Relaxed structures: Hf4ZrCu

Films of Hf4ZrCu were cut with (110) or (101) faces. Each has the bulk's composition, and bare surfaces. Indices refer to the conventional cell of the ordered crystal (P4/mmm). The in-plane lattice was held at the bulk's, and all atoms relaxed.

The (110) surface of Hf4ZrCu (P4/mmm), 8.8 Å film, relaxed in r2SCAN (VASP):
24
Lattice="12.459 0 0 0 4.4492 0 0 0 19.6229" pbc="T T F"
Zr 0 2.225 6.374
Hf 2.327 0 6.541
Hf 10.132 0 6.541
Hf 4.551 2.225 6.601
Hf 7.908 2.225 6.601
Cu 6.229 0 6.758
Zr 0 0 8.415
Hf 2.276 2.225 8.564
Hf 10.183 2.225 8.564
Hf 4.377 0 8.718
Hf 8.082 0 8.718
Cu 6.229 2.225 8.686
Cu 6.229 0 10.937
Hf 4.377 2.225 10.905
Hf 8.082 2.225 10.905
Hf 2.276 0 11.059
Hf 10.183 0 11.059
Zr 0 2.225 11.208
Cu 6.229 2.225 12.865
Hf 4.551 0 13.022
Hf 7.908 0 13.022
Hf 2.327 2.225 13.081
Hf 10.132 2.225 13.081
Zr 0 0 13.249

The (110) surface of Hf4ZrCu (P4/mmm), 8.8 Å film, relaxed in PBEsol (Quantum ESPRESSO):
24
Lattice="12.2424 0 0 0 4.4184 0 0 0 19.6229" pbc="T T F"
Zr 0 2.209 6.42
Hf 2.275 0 6.552
Hf 9.967 0 6.552
Hf 4.47 2.209 6.602
Hf 7.773 2.209 6.602
Cu 6.121 0 6.752
Zr 0 0 8.454
Hf 2.211 2.209 8.585
Hf 10.031 2.209 8.585
Hf 4.301 0 8.719
Hf 7.941 0 8.719
Cu 6.121 2.209 8.721
Cu 6.121 0 10.902
Hf 4.301 2.209 10.904
Hf 7.941 2.209 10.904
Hf 2.211 0 11.038
Hf 10.031 0 11.038
Zr 0 2.209 11.169
Cu 6.121 2.209 12.871
Hf 4.47 0 13.021
Hf 7.773 0 13.021
Hf 2.275 2.209 13.07
Hf 9.967 2.209 13.07
Zr 0 0 13.203

The (101) surface of Hf4ZrCu (P4/mmm), 12.1 Å film, relaxed in r2SCAN (VASP):
24
Lattice="12.85 0 0 0 3.146 0 0 0 24.2493" pbc="T T F"
Hf 7.633 0 6.633
Hf 1.845 1.573 6.712
Zr 12.195 0 7.575
Cu 5.6 1.573 7.587
Hf 9.303 1.573 8.538
Hf 3.536 0 8.606
Hf 6.872 0 9.536
Hf 1.078 1.573 9.642
Zr 11.306 0 10.52
Cu 4.801 1.573 10.656
Hf 8.608 1.573 11.547
Hf 2.772 0 11.676
Hf 6.153 0 12.574
Hf 0.316 1.573 12.703
Cu 4.124 1.573 13.594
Zr 10.469 0 13.729
Hf 7.846 1.573 14.607
Hf 2.053 0 14.713
Hf 5.388 0 15.643
Hf 12.471 1.573 15.712
Zr 9.579 0 16.675
Cu 3.325 1.573 16.662
Hf 7.079 1.573 17.537
Hf 1.292 0 17.616

The (101) surface of Hf4ZrCu (P4/mmm), 12.1 Å film, relaxed in PBEsol (Quantum ESPRESSO):
24
Lattice="12.6348 0 0 0 3.1243 0 0 0 24.2493" pbc="T T F"
Hf 7.606 0 6.67
Hf 1.824 1.562 6.751
Zr 11.984 0 7.619
Cu 5.53 1.562 7.568
Hf 3.499 0 8.625
Hf 9.222 1.562 8.587
Hf 6.774 0 9.531
Hf 1.053 1.562 9.664
Zr 11.139 0 10.577
Cu 4.729 1.562 10.669
Hf 8.486 1.562 11.548
Hf 2.717 0 11.686
Hf 6.058 0 12.563
Hf 0.29 1.562 12.702
Cu 4.046 1.562 13.58
Zr 10.271 0 13.672
Hf 7.722 1.562 14.585
Hf 2.002 0 14.719
Hf 5.276 0 15.624
Hf 12.188 1.562 15.663
Zr 9.426 0 16.63
Cu 3.245 1.562 16.682
Hf 6.951 1.562 17.498
Hf 1.17 0 17.579
